Relaxed structures: Ag2Cu

Films of Ag2Cu were cut with (001), (100), (110) or (101) faces. Each has the bulk's composition, and bare surfaces. Indices refer to the conventional cell of the ordered crystal (P4/nmm). On the cubic axes of the simpler crystal in which Cu and Ag aren't told apart, (001) is of the type {100}, (100) is of the type {110}, (110) is of the type {100} and (101) is of the type {331}. The in-plane lattice was held at the bulk's, and all atoms relaxed.

Ag2Cu (P4/nmm), relaxed in r2SCAN:
{"group": "P4/nmm", "origin": 2, "cell": {"a": 2.891, "c": 11.017}, "sites": [["Ag", "2c", 0.25, 0.25, 0.2189], ["Ag", "2c", 0.25, 0.25, 0.5936], ["Cu", "2c", 0.25, 0.25, 0.9387]]}

The (001) surface of Ag2Cu (P4/nmm), 11.1 Å film, relaxed in r2SCAN:
6
Lattice="2.8817 0 0 0 2.8817 0 0 0 22.0387" pbc="T T F"
Ag 0 1.441 6.552
Ag 1.441 0 8.587
Cu 0 1.441 10.342
Cu 1.441 0 11.697
Ag 0 1.441 13.452
Ag 1.441 0 15.487

The (001) surface of Ag2Cu (P4/nmm), 11.1 Å film, relaxed in PBEsol:
6
Lattice="2.8516 0 0 0 2.8516 0 0 0 22.0387" pbc="T T F"
Ag 0 1.426 6.577
Ag 1.426 0 8.586
Cu 0 1.426 10.331
Cu 1.426 0 11.708
Ag 0 1.426 13.452
Ag 1.426 0 15.462

The (100) surface of Ag2Cu (P4/nmm), 9.9 Å film, relaxed in r2SCAN:
21
Lattice="2.8817 0 0 0 11.09 0 0 0 21.5158" pbc="T T F"
Ag 0 6.618 6.427
Ag 0 2.211 6.535
Cu 0 10.562 6.777
Ag 1.441 4.475 7.637
Ag 1.441 8.641 7.82
Cu 1.441 0.739 8.212
Ag 0 6.516 9.218
Ag 0 2.639 9.356
Cu 0 10.281 9.459
Cu 1.441 0.769 10.758
Ag 1.441 4.641 10.758
Ag 1.441 8.451 10.758
Cu 0 10.281 12.057
Ag 0 2.639 12.16
Ag 0 6.516 12.297
Cu 1.441 0.739 13.304
Ag 1.441 8.641 13.696
Ag 1.441 4.475 13.879
Cu 0 10.562 14.738
Ag 0 2.211 14.981
Ag 0 6.618 15.089

The (100) surface of Ag2Cu (P4/nmm), 9.9 Å film, relaxed in PBEsol:
21
Lattice="2.8516 0 0 0 10.9922 0 0 0 21.5158" pbc="T T F"
Ag 0 6.552 6.464
Ag 0 2.204 6.574
Cu 0 10.465 6.794
Ag 1.426 4.44 7.675
Ag 1.426 8.555 7.843
Cu 1.426 0.742 8.233
Ag 0 6.456 9.228
Ag 0 2.629 9.37
Cu 0 10.175 9.466
Cu 1.426 0.773 10.758
Ag 1.426 4.608 10.758
Ag 1.426 8.358 10.758
Cu 0 10.175 12.05
Ag 0 2.629 12.146
Ag 0 6.456 12.288
Cu 1.426 0.742 13.283
Ag 1.426 8.555 13.673
Ag 1.426 4.44 13.841
Cu 0 10.465 14.722
Ag 0 2.204 14.942
Ag 0 6.552 15.051

The (110) surface of Ag2Cu (P4/nmm), 8.0 Å film, relaxed in r2SCAN:
24
Lattice="11.09 0 0 0 4.0753 0 0 0 19.0216" pbc="T T F"
Ag 4.487 1.019 6.415
Ag 8.738 1.019 6.432
Ag 2.352 3.056 6.432
Ag 6.603 3.056 6.415
Cu 0.65 1.019 6.626
Cu 10.44 3.056 6.626
Ag 6.553 1.019 8.437
Ag 4.537 3.056 8.437
Ag 2.528 1.019 8.476
Ag 8.562 3.056 8.476
Cu 10.336 1.019 8.565
Cu 0.754 3.056 8.565
Cu 0.754 1.019 10.456
Ag 8.562 1.019 10.546
Ag 2.528 3.056 10.546
Cu 10.336 3.056 10.456
Ag 4.537 1.019 10.584
Ag 6.553 3.056 10.584
Cu 10.44 1.019 12.395
Cu 0.65 3.056 12.395
Ag 2.352 1.019 12.589
Ag 6.603 1.019 12.606
Ag 4.487 3.056 12.606
Ag 8.738 3.056 12.589

The (110) surface of Ag2Cu (P4/nmm), 8.0 Å film, relaxed in PBEsol:
24
Lattice="10.9922 0 0 0 4.0328 0 0 0 19.0216" pbc="T T F"
Ag 4.456 1.008 6.454
Ag 8.633 1.008 6.471
Ag 2.359 3.025 6.471
Ag 6.536 3.025 6.454
Cu 0.661 1.008 6.645
Cu 10.331 3.025 6.645
Ag 2.516 1.008 8.488
Ag 6.492 1.008 8.453
Ag 4.5 3.025 8.453
Ag 8.477 3.025 8.488
Cu 10.236 1.008 8.568
Cu 0.756 3.025 8.568
Cu 0.756 1.008 10.454
Ag 8.477 1.008 10.534
Ag 2.516 3.025 10.534
Cu 10.236 3.025 10.454
Ag 4.5 1.008 10.568
Ag 6.492 3.025 10.568
Cu 10.331 1.008 12.377
Cu 0.661 3.025 12.377
Ag 2.359 1.008 12.551
Ag 6.536 1.008 12.567
Ag 4.456 3.025 12.567
Ag 8.633 3.025 12.551

The (101) surface of Ag2Cu (P4/nmm), 8.2 Å film, relaxed in r2SCAN:
18
Lattice="11.4582 0 0 0 2.8817 0 0 0 20.3833" pbc="T T F"
Ag 3.795 0 6.441
Cu 10.275 1.441 6.989
Ag 8.09 0 7.346
Ag 1.537 1.441 7.364
Ag 5.67 1.441 7.998
Cu 11.206 0 8.68
Ag 3.399 0 9.219
Cu 9.294 1.441 9.331
Ag 7.08 0 10.017
Ag 1.207 1.441 10.366
Cu 10.452 0 11.053
Ag 4.888 1.441 11.164
Cu 8.539 1.441 11.704
Ag 2.617 0 12.385
Ag 6.751 0 13.019
Ag 0.197 1.441 13.038
Cu 9.471 0 13.394
Ag 4.492 1.441 13.942

The (101) surface of Ag2Cu (P4/nmm), 8.2 Å film, relaxed in PBEsol:
18
Lattice="11.356 0 0 0 2.8516 0 0 0 20.3833" pbc="T T F"
Ag 3.767 0 6.475
Cu 10.18 1.426 6.996
Ag 8.004 0 7.372
Ag 1.538 1.426 7.398
Ag 5.611 1.426 8.029
Cu 11.114 0 8.69
Ag 3.374 0 9.225
Cu 9.197 1.426 9.331
Ag 7.003 0 10.022
Ag 1.21 1.426 10.362
Cu 10.372 0 11.052
Ag 4.84 1.426 11.158
Cu 8.456 1.426 11.693
Ag 2.602 0 12.355
Ag 6.675 0 12.985
Ag 0.21 1.426 13.011
Cu 9.389 0 13.387
Ag 4.446 1.426 13.908
